Relaxed structures: Nb3Te4

In Nb3Te4, one Te atom in 16 (6-fold site) was replaced by S, Cl or Br. All runs used one cell of 28 atoms, in which the atoms and the lattice relaxed.

Nb3Te4 (P63/m), relaxed in r2SCAN+D3(BJ):
{"group": "P6_3/m", "cell": {"a": 10.706, "c": 3.643}, "sites": [["Nb", "6h", 0.1018, 0.6129, 0.25], ["Te", "2d", "1/3", "2/3", 0.75], ["Te", "6h", 0.0644, 0.3362, 0.25]]}

S substituting for Te (6-fold site) in Nb3Te4 (P63/m), 1 in 16, relaxed in r2SCAN:
{"group": "P-6", "cell": {"a": 10.738, "c": 7.238}, "sites": [["Nb", "3j", 0.098, 0.6164, 0], ["Nb", "3k", 0.1019, 0.6124, 0.5], ["Nb", "6l", 0.4994, 0.1111, 0.2727], ["S", "1f", "2/3", "1/3", 0.5], ["Te", "1e", "2/3", "1/3", 0], ["Te", "2h", "1/3", "2/3", 0.2461], ["Te", "3j", 0.0528, 0.3419, 0], ["Te", "3k", 0.0661, 0.3381, 0.5], ["Te", "6l", 0.334, 0.2677, 0.2538]]}

S substituting for Te (6-fold site) in Nb3Te4 (P63/m), 1 in 16, relaxed in PBEsol:
{"group": "P-6", "cell": {"a": 10.551, "c": 7.144}, "sites": [["Nb", "3j", 0.4341, 0.2868, 0], ["Nb", "3k", 0.4379, 0.2822, 0.5], ["Nb", "6l", 0.2182, 0.0532, 0.2735], ["S", "1b", 0, 0, 0.5], ["Te", "1a", 0, 0, 0], ["Te", "2i", "2/3", "1/3", 0.2459], ["Te", "3j", 0.3857, 0.0075, 0], ["Te", "3k", 0.3996, 0.0034, 0.5], ["Te", "6l", 0.0694, 0.7335, 0.2541]]}

S substituting for Te (6-fold site) in Nb3Te4 (P63/m), 1 in 16, relaxed in r2SCAN+D3(BJ):
{"group": "P-6", "cell": {"a": 10.626, "c": 7.208}, "sites": [["Nb", "3j", 0.0988, 0.6171, 0], ["Nb", "3k", 0.1029, 0.6135, 0.5], ["Nb", "6l", 0.5001, 0.112, 0.2717], ["S", "1f", "2/3", "1/3", 0.5], ["Te", "1e", "2/3", "1/3", 0], ["Te", "2h", "1/3", "2/3", 0.246], ["Te", "3j", 0.053, 0.3398, 0], ["Te", "3k", 0.0653, 0.3359, 0.5], ["Te", "6l", 0.3309, 0.2652, 0.2537]]}

S substituting for Te (6-fold site) in Nb3Te4 (P63/m), 1 in 16, relaxed in HSE06:
{"group": "P-6", "cell": {"a": 10.661, "c": 7.158}, "sites": [["Nb", "3j", 0.4304, 0.283, 0], ["Nb", "3k", 0.4352, 0.2793, 0.5], ["Nb", "6l", 0.2227, 0.0556, 0.2725], ["S", "1b", 0, 0, 0.5], ["Te", "1a", 0, 0, 0], ["Te", "2i", "2/3", "1/3", 0.2459], ["Te", "3j", 0.3882, 0.0094, 0], ["Te", "3k", 0.4009, 0.0056, 0.5], ["Te", "6l", 0.0674, 0.7347, 0.2543]]}

Cl substituting for Te (6-fold site) in Nb3Te4 (P63/m), 1 in 16, relaxed in r2SCAN:
{"group": "P-6", "cell": {"a": 10.822, "c": 7.267}, "sites": [["Cl", "1f", "2/3", "1/3", 0.5], ["Nb", "3j", 0.0986, 0.6081, 0], ["Nb", "3k", 0.0974, 0.6095, 0.5], ["Nb", "6l", 0.4865, 0.0991, 0.2441], ["Te", "1e", "2/3", "1/3", 0], ["Te", "2h", "1/3", "2/3", 0.2507], ["Te", "3j", 0.067, 0.3371, 0], ["Te", "3k", 0.0634, 0.3375, 0.5], ["Te", "6l", 0.3422, 0.274, 0.2503]]}

Cl substituting for Te (6-fold site) in Nb3Te4 (P63/m), 1 in 16, relaxed in PBEsol:
{"group": "P-6", "cell": {"a": 10.635, "c": 7.134}, "sites": [["Cl", "1b", 0, 0, 0.5], ["Nb", "3j", 0.4329, 0.2793, 0], ["Nb", "3k", 0.4329, 0.2781, 0.5], ["Nb", "6l", 0.2302, 0.053, 0.2544], ["Te", "1a", 0, 0, 0], ["Te", "2i", "2/3", "1/3", 0.2499], ["Te", "3j", 0.3975, 0.0046, 0], ["Te", "3k", 0.4009, 0.0029, 0.5], ["Te", "6l", 0.0647, 0.7363, 0.2513]]}

Cl substituting for Te (6-fold site) in Nb3Te4 (P63/m), 1 in 16, relaxed in r2SCAN+D3(BJ):
{"group": "P-6", "cell": {"a": 10.715, "c": 7.221}, "sites": [["Cl", "1f", "2/3", "1/3", 0.5], ["Nb", "3j", 0.0989, 0.6092, 0], ["Nb", "3k", 0.0982, 0.61, 0.5], ["Nb", "6l", 0.4877, 0.1004, 0.2473], ["Te", "1e", "2/3", "1/3", 0], ["Te", "2h", "1/3", "2/3", 0.2503], ["Te", "3j", 0.0656, 0.3355, 0], ["Te", "3k", 0.0642, 0.3354, 0.5], ["Te", "6l", 0.3392, 0.2711, 0.2507]]}

Cl substituting for Te (6-fold site) in Nb3Te4 (P63/m), 1 in 16, relaxed in HSE06:
{"group": "P-6", "cell": {"a": 10.731, "c": 7.204}, "sites": [["Cl", "1f", "2/3", "1/3", 0.5], ["Nb", "3j", 0.0983, 0.609, 0], ["Nb", "3k", 0.0976, 0.6106, 0.5], ["Nb", "6l", 0.4872, 0.0993, 0.2454], ["Te", "1e", "2/3", "1/3", 0], ["Te", "2h", "1/3", "2/3", 0.2503], ["Te", "3j", 0.0674, 0.3379, 0], ["Te", "3k", 0.0647, 0.3385, 0.5], ["Te", "6l", 0.3412, 0.2723, 0.2503]]}

Br substituting for Te (6-fold site) in Nb3Te4 (P63/m), 1 in 16, relaxed in r2SCAN:
{"group": "P-6", "cell": {"a": 10.842, "c": 7.296}, "sites": [["Br", "1f", "2/3", "1/3", 0.5], ["Nb", "3j", 0.0997, 0.6078, 0], ["Nb", "3k", 0.0979, 0.6103, 0.5], ["Nb", "6l", 0.4851, 0.0975, 0.2396], ["Te", "1e", "2/3", "1/3", 0], ["Te", "2h", "1/3", "2/3", 0.2514], ["Te", "3j", 0.0694, 0.3371, 0], ["Te", "3k", 0.0627, 0.3384, 0.5], ["Te", "6l", 0.3425, 0.2753, 0.2492]]}

Br substituting for Te (6-fold site) in Nb3Te4 (P63/m), 1 in 16, relaxed in PBEsol:
{"group": "P-6", "cell": {"a": 10.659, "c": 7.159}, "sites": [["Br", "1b", 0, 0, 0.5], ["Nb", "3j", 0.434, 0.2784, 0], ["Nb", "3k", 0.4331, 0.2785, 0.5], ["Nb", "6l", 0.2322, 0.0529, 0.2487], ["Te", "1a", 0, 0, 0], ["Te", "2i", "2/3", "1/3", 0.2506], ["Te", "3j", 0.4007, 0.0042, 0], ["Te", "3k", 0.4004, 0.0037, 0.5], ["Te", "6l", 0.063, 0.7357, 0.2501]]}

Br substituting for Te (6-fold site) in Nb3Te4 (P63/m), 1 in 16, relaxed in r2SCAN+D3(BJ):
{"group": "P-6", "cell": {"a": 10.732, "c": 7.254}, "sites": [["Br", "1b", 0, 0, 0.5], ["Nb", "3j", 0.4335, 0.2755, 0], ["Nb", "3k", 0.432, 0.2774, 0.5], ["Nb", "6l", 0.2346, 0.0539, 0.2421], ["Te", "1a", 0, 0, 0], ["Te", "2i", "2/3", "1/3", 0.2511], ["Te", "3j", 0.4015, 0.0018, 0], ["Te", "3k", 0.3966, 0.0028, 0.5], ["Te", "6l", 0.0608, 0.7338, 0.2496]]}

Br substituting for Te (6-fold site) in Nb3Te4 (P63/m), 1 in 16, relaxed in HSE06:
{"group": "P-6", "cell": {"a": 10.746, "c": 7.233}, "sites": [["Br", "1b", 0, 0, 0.5], ["Nb", "3j", 0.4327, 0.2753, 0], ["Nb", "3k", 0.4312, 0.2779, 0.5], ["Nb", "6l", 0.2355, 0.0546, 0.2412], ["Te", "1a", 0, 0, 0], ["Te", "2i", "2/3", "1/3", 0.2509], ["Te", "3j", 0.4028, 0.0043, 0], ["Te", "3k", 0.3974, 0.0058, 0.5], ["Te", "6l", 0.0597, 0.7346, 0.2492]]}
